Relaxed structures: BaMnAs2O8

In BaMnAs2O8, every As atom was replaced by Sb or Bi. Each began in the structure of BaMnAs2O8, and the atoms and the lattice relaxed within its symmetry.

BaMnAs2O8 (C2/m), spin-polarized, relaxed in PBEsol (VASP):
{"group": "C2/m", "cell": {"a": 8.103, "b": 5.353, "c": 7.689, "beta": 94.74}, "sites": [["As", "4i", 0.1287, 0.5, 0.3069], ["Ba", "2a", 0, 0, 0], ["Mn", "2c", 0, 0, 0.5], ["O", "4i", 0.1863, 0.5, 0.1015], ["O", "4i", 0.2294, 0, 0.5162], ["O", "8j", 0.0003, 0.2418, 0.3199]]}

BaMnSb2O8 (C2/m), spin-polarized, relaxed in PBEsol (VASP):
{"group": "C2/m", "cell": {"a": 8.356, "b": 5.554, "c": 7.723, "beta": 93.72}, "sites": [["Ba", "2a", 0, 0, 0], ["Mn", "2c", 0, 0, 0.5], ["O", "4i", 0.191, 0.5, 0.0842], ["O", "4i", 0.2214, 0, 0.4848], ["O", "8j", 0.0135, 0.2332, 0.6783], ["Sb", "4i", 0.1339, 0.5, 0.3139]]}

BaMnSb2O8 (C2/m), spin-polarized, relaxed in r2SCAN (VASP):
{"group": "C2/m", "cell": {"a": 8.371, "b": 5.575, "c": 7.803, "beta": 94.03}, "sites": [["Ba", "2a", 0, 0, 0], ["Mn", "2c", 0, 0, 0.5], ["O", "4i", 0.1887, 0.5, 0.0864], ["O", "4i", 0.2222, 0, 0.4912], ["O", "8j", 0.011, 0.2338, 0.6772], ["Sb", "4i", 0.1325, 0.5, 0.3124]]}

BaMnBi2O8 (C2/m), spin-polarized, unstable to distortion according to a learned potential, relaxed in PBEsol (VASP):
{"group": "C2/m", "cell": {"a": 8.679, "b": 5.529, "c": 7.665, "beta": 92.33}, "sites": [["Ba", "2a", 0, 0, 0], ["Bi", "4i", 0.1435, 0.5, 0.3268], ["Mn", "2c", 0, 0, 0.5], ["O", "4i", 0.1957, 0.5, 0.0788], ["O", "4i", 0.2099, 0, 0.4559], ["O", "8j", 0.0241, 0.2324, 0.6754]]}

BaMnBi2O8 (C2/m), spin-polarized, unstable to distortion according to a learned potential, relaxed in r2SCAN (VASP):
{"group": "C2/m", "cell": {"a": 8.612, "b": 5.582, "c": 7.779, "beta": 93.1}, "sites": [["Ba", "2a", 0, 0, 0], ["Bi", "4i", 0.1412, 0.5, 0.3216], ["Mn", "2c", 0, 0, 0.5], ["O", "4i", 0.1897, 0.5, 0.0771], ["O", "4i", 0.2138, 0, 0.4637], ["O", "8j", 0.022, 0.2313, 0.6757]]}

BaMnSb2O8 (C2/m), held on the lattice of BaMnAs2O8, spin-polarized, relaxed in HSE06 (VASP):
{"group": "C2/m", "cell": {"a": 8.184, "b": 5.337, "c": 7.788, "beta": 94.23}, "sites": [["Ba", "2a", 0, 0, 0], ["Mn", "2c", 0, 0, 0.5], ["O", "4i", 0.1882, 0.5, 0.086], ["O", "4i", 0.2243, 0, 0.4855], ["O", "8j", 0.0171, 0.2346, 0.6784], ["Sb", "4i", 0.1356, 0.5, 0.3124]]}

BaMnSb2O8 (C2/m), held on the lattice of BaMnAs2O8, spin-polarized, relaxed in PBEsol (VASP):
{"group": "C2/m", "cell": {"a": 8.102, "b": 5.353, "c": 7.689, "beta": 94.74}, "sites": [["Ba", "2a", 0, 0, 0], ["Mn", "2c", 0, 0, 0.5], ["O", "4i", 0.1846, 0.5, 0.0805], ["O", "4i", 0.2251, 0, 0.4757], ["O", "8j", 0.0245, 0.2343, 0.6808], ["Sb", "4i", 0.1342, 0.5, 0.3128]]}

BaMnSb2O8 (C2/m), held on the lattice of BaMnAs2O8, spin-polarized, relaxed in r2SCAN (VASP):
{"group": "C2/m", "cell": {"a": 8.11, "b": 5.351, "c": 7.756, "beta": 95.01}, "sites": [["Ba", "2a", 0, 0, 0], ["Mn", "2c", 0, 0, 0.5], ["O", "4i", 0.1834, 0.5, 0.0828], ["O", "4i", 0.2261, 0, 0.4814], ["O", "8j", 0.0224, 0.235, 0.68], ["Sb", "4i", 0.1331, 0.5, 0.3114]]}
